Computed properties of MgZrN2 (P3m1)

This crystal was built from ZnZrN2 (P3m1) by replacing Zn by Mg.

Our DFT code relaxed the cell in r2SCAN, with our DFT code's soft PAW datasets, plane waves to 500 eV, Gaussian smearing of 0.1 eV. That geometry also served for RPA@r2SCAN (VASP). A copy was also relaxed with the hybrid HSE06 (our DFT code) and PBEsol (our DFT code).

Computing times, on virtual CPUs of a shared AMD EPYC server
Method | k-points | One run
r2SCAN (our DFT code) | 13×13×7 | 47 s on 1 CPU
r2SCAN (GPAW) | 13×13×7 | not given
PBEsol (our DFT code) | 13×13×7 | 26 s on 1 CPU
rSCAN (Quantum ESPRESSO) | 13×13×7 | not given
DD-RSH-CAM (our DFT code) | 7×7×4 | 48 s on 1 CPU
HSE06 (our DFT code) | 12×12×7 | 41 s on 4 CPUs
RPA@r2SCAN (VASP) | n/a | not given
One run is the wall time to compute the 4-atom cell from scratch, at fixed geometry with those k-points, plus any analysis of its bands, orbitals and charges, which differs between methods. One run of DD-RSH-CAM (our DFT code) leaves out the run for its permittivity. The RPA's time for a cell covers about twenty starts of its program, on the primitive cell and several k-meshes, which count as one run.

The RPA's numerical error is about 5 meV per atom in a crystal with a clear gap and 15 in one without, or at times three times that, so it doesn't resolve smaller differences.

The crystal is trigonal, P3m1 (No. 156), with a = 3.283 Å, c = 5.444 Å. Its sites are N 1a (0, 0, 0.628), 1c (2/3, 1/3, 0.192); Mg 1a (0, 0, 0.000); Zr 1b (1/3, 2/3, 0.450). Mg has 4 N at 2.02 to 2.16 Å; Zr has 6 N at 2.13 to 2.36 Å.

At 0 K, PBEsol finds no imaginary vibration at the zone centre.

Property | r2SCAN | HSE06 | PBEsol | RPA@r2SCAN
Band gap (eV) | 2.64 | 3.33 | 2.20 | n/a
Formation energy (eV/atom) | −1.516 | −1.389 | −1.389 | −1.426
Volume per atom (Å³) | 12.70 | 12.59 | 12.56 | n/a
Bulk modulus (GPa) | 177 | 181 | 174 | n/a
Harmonic-mean electron mass (m_e) | 0.844 | 0.801 | n/a | n/a
Harmonic-mean hole mass (m_e) | n/a | 0.55 | n/a | n/a
Shear modulus (GPa) | 74 | 75 | 66 | n/a
Debye temperature from elasticity (K) | 568 | 570 | 534 | n/a

In r2SCAN the gap is indirect; the valence edge is mainly N p; the conduction edge is mainly Zr d.

A sample of this composition has been made, with a cell that fits Fm-3m (Todd et al., 2021).